Relaxed structures: BiCl3

In a sheet of BiCl3, every Bi atom was replaced by As, In or Sb. Each began in the structure of BiCl3, and the atoms and the in-plane lattice relaxed within its symmetry.

A sheet of AsCl3, unstable to distortion according to a learned potential, relaxed in PBEsol (GPAW):
8
Lattice="6.2933 0 0 -3.1467 5.4502 0 0 0 15.5946" pbc="T T F"
Cl 2.234 0 6.352
Cl -1.117 1.934 6.352
Cl 2.03 3.516 6.352
As 3.147 1.817 7.797
As 0 3.633 7.797
Cl 4.06 0 9.243
Cl 1.117 1.934 9.243
Cl -2.03 3.516 9.243

A sheet of InCl3, relaxed in PBEsol (GPAW):
8
Lattice="6.4206 0 0 -3.2103 5.5604 0 0 0 15.846" pbc="T T F"
Cl 2.29 0 6.475
Cl -1.145 1.983 6.475
Cl 2.065 3.577 6.475
In 3.21 1.853 7.923
In 0 3.707 7.923
Cl 4.13 0 9.371
Cl 1.145 1.983 9.371
Cl -2.065 3.577 9.371

A sheet of SbCl3, unstable to distortion according to a learned potential, relaxed in PBEsol (GPAW):
8
Lattice="6.7646 0 0 -3.3823 5.8583 0 0 0 15.8003" pbc="T T F"
Cl 2.424 0 6.371
Cl -1.212 2.099 6.371
Cl 2.171 3.759 6.371
Sb 3.382 1.953 7.9
Sb 0 3.906 7.9
Cl 4.341 0 9.429
Cl 1.212 2.099 9.429
Cl -2.171 3.759 9.429
